Relaxed structures: Ta2NbB6

One point defect at a time was put into Ta2NbB6: B vacancy; Ta vacancy. The perfect cell has 27 atoms. Its lattice was held, and the atoms relaxed.

Ta2NbB6 (P-31m), relaxed in rMS-RPBEl (VASP):
{"group": "P-31m", "cell": {"a": 5.36, "c": 3.326}, "sites": [["B", "6k", 0, 0.3338, 0.4992], ["Nb", "1a", 0, 0, 0], ["Ta", "2c", "1/3", "2/3", 0]]}

A neutral B vacancy in Ta2NbB6 (P-31m), 27-atom cell, relaxed in r2SCAN (our DFT code):
26
Lattice="-2.6768 4.6364 3.3182 -2.6768 -4.6364 3.3182 5.3537 0 3.3182" pbc="T T T"
Nb 0.019 0 0.024
B -0.885 -1.549 1.663
B -0.885 1.549 1.663
Ta -0.01 -3.108 3.341
Nb 0.008 0 3.3
Ta -0.01 3.108 3.341
B 1.789 0 4.943
B -1.792 -3.068 4.997
B 1.778 -3.095 4.982
B -0.898 -1.554 4.98
B 0.892 -1.552 4.965
B -3.564 0 5.003
B -1.776 0 4.963
B 3.573 0 4.967
B -0.898 1.554 4.98
B 0.892 1.552 4.965
B -1.792 3.068 4.997
B 1.778 3.095 4.982
Ta -0.004 -3.097 6.62
Ta 2.676 -1.545 6.629
Nb 0.001 0 6.629
Ta 2.676 1.545 6.629
Ta -0.004 3.097 6.62
B 0.889 -1.556 8.285
B -1.778 0 8.316
B 0.889 1.556 8.285

A neutral B vacancy in Ta2NbB6 (P-31m), 27-atom cell, relaxed in PBEsol (our DFT code):
26
Lattice="-2.6729 4.6296 3.2913 -2.6729 -4.6296 3.2913 5.3458 0 3.2913" pbc="T T T"
Nb 0.016 0 0.019
B -0.882 -1.545 1.65
B -0.882 1.545 1.65
Ta -0.009 -3.101 3.311
Nb 0.007 0 3.278
Ta -0.009 3.101 3.311
B 1.775 -3.091 4.941
B -0.896 -1.552 4.94
B 0.891 -1.549 4.925
B -1.773 0 4.924
B 1.785 0 4.904
B 3.568 0 4.927
B 0.891 1.549 4.925
B -0.896 1.552 4.94
B 1.775 3.091 4.941
B -1.787 -3.071 4.955
B -3.56 0 4.963
B -1.787 3.071 4.955
Ta -0.003 -3.092 6.569
Ta 2.673 -1.543 6.576
Nb 0 0 6.576
Ta 2.673 1.543 6.576
Ta -0.003 3.092 6.569
B 0.887 -1.553 8.218
B -1.78 0 8.246
B 0.887 1.553 8.218

A neutral B vacancy in Ta2NbB6 (P-31m), 27-atom cell, relaxed in rMS-RPBEl (VASP):
26
Lattice="-2.68 4.6419 3.3255 -2.68 -4.6419 3.3255 5.36 0 3.3255" pbc="T T T"
Nb 0.018 0 0.023
B -0.885 -1.549 1.667
B -0.885 1.549 1.667
Ta -0.01 -3.112 3.349
Nb 0.009 0 3.306
Ta -0.01 3.112 3.349
B -1.789 -3.083 5.007
B 1.781 -3.099 4.992
B -0.898 -1.554 4.991
B 0.893 -1.553 4.976
B -3.57 0 5.014
B -1.778 0 4.976
B 1.79 0 4.955
B 3.577 0 4.978
B -0.898 1.554 4.991
B 0.893 1.553 4.976
B -1.789 3.083 5.007
B 1.781 3.099 4.992
Ta -0.005 -3.102 6.633
Ta 2.68 -1.547 6.645
Nb 0 0 6.646
Ta 2.68 1.547 6.645
Ta -0.005 3.102 6.633
B 0.89 -1.557 8.305
B -1.79 0 8.333
B 0.89 1.557 8.305

A neutral Ta vacancy in Ta2NbB6 (P-31m), 27-atom cell, relaxed in r2SCAN (our DFT code):
{"group": "R32", "cell": {"a": 9.273, "c": 9.954}, "sites": [["B", "18f", 0.1086, 0.2179, 0.1615], ["B", "18f", 0.1097, 0.22, 0.8378], ["B", "18f", 0.1098, 0.5546, 0.1672], ["Nb", "9d", 0, 0.6675, 0], ["Ta", "6c", 0, 0, 0.334], ["Ta", "9d", 0, 0.3323, 0]]}

A neutral Ta vacancy in Ta2NbB6 (P-31m), 27-atom cell, relaxed in PBEsol (our DFT code):
{"group": "R32", "cell": {"a": 9.259, "c": 9.874}, "sites": [["B", "18f", 0.1088, 0.2181, 0.6615], ["B", "18f", 0.1099, 0.5547, 0.6673], ["B", "18f", 0.1099, 0.2203, 0.3377], ["Nb", "9e", 0, 0.6673, 0.5], ["Ta", "6c", 0, 0, 0.1665], ["Ta", "9e", 0, 0.3325, 0.5]]}

A neutral Ta vacancy in Ta2NbB6 (P-31m), 27-atom cell, relaxed in rMS-RPBEl (VASP):
{"group": "R32", "cell": {"a": 9.284, "c": 9.977}, "sites": [["B", "18f", 0.1087, 0.2179, 0.6606], ["B", "18f", 0.1097, 0.22, 0.3385], ["B", "18f", 0.1098, 0.5546, 0.6672], ["Nb", "9e", 0, 0.6671, 0.5], ["Ta", "6c", 0, 0, 0.1661], ["Ta", "9e", 0, 0.3327, 0.5]]}
